Relaxed structures: NiSi

Films of NiSi with (100) faces were cut to different thicknesses. Each has the bulk's composition, and bare surfaces. The in-plane lattice was held at the bulk's, and all atoms relaxed.

The (100) surface of NiSi (Pnma), 5.1 Å film, relaxed in PBE (VASP):
8
Lattice="3.3914 0 0 0 5.6018 0 0 0 17.4137" pbc="T T F"
Si 2.544 5.123 6.621
Ni 2.544 1.735 7.405
Ni 0.848 3.828 7.463
Si 0.848 0.518 8.288
Si 2.544 3.319 9.126
Ni 2.544 1.027 9.951
Ni 0.848 4.536 10.009
Si 0.848 2.322 10.793

The (100) surface of NiSi (Pnma), 7.7 Å film, relaxed in PBE (VASP):
12
Lattice="3.3914 0 0 0 5.6018 0 0 0 19.9857" pbc="T T F"
Si 2.544 5.078 6.622
Ni 2.544 1.7 7.367
Ni 0.848 3.803 7.49
Si 0.848 0.523 8.26
Si 2.544 3.237 9.072
Ni 2.544 1.021 9.984
Ni 0.848 4.581 10.002
Si 0.848 2.365 10.913
Si 2.544 5.078 11.726
Ni 2.544 1.799 12.495
Ni 0.848 3.901 12.619
Si 0.848 0.524 13.364

The (100) surface of NiSi (Pnma), 10.3 Å film, relaxed in PBE (VASP):
16
Lattice="3.3914 0 0 0 5.6018 0 0 0 22.5577" pbc="T T F"
Si 2.544 5.103 6.608
Ni 2.544 1.711 7.391
Ni 0.848 3.83 7.492
Si 0.848 0.521 8.259
Si 2.544 3.264 9.07
Ni 2.544 1.049 9.951
Ni 0.848 4.585 10.026
Si 0.848 2.344 10.891
Si 2.544 5.145 11.667
Ni 2.544 1.785 12.532
Ni 0.848 3.85 12.606
Si 0.848 0.463 13.487
Si 2.544 3.322 14.298
Ni 2.544 1.029 15.066
Ni 0.848 4.511 15.167
Si 0.848 2.302 15.95
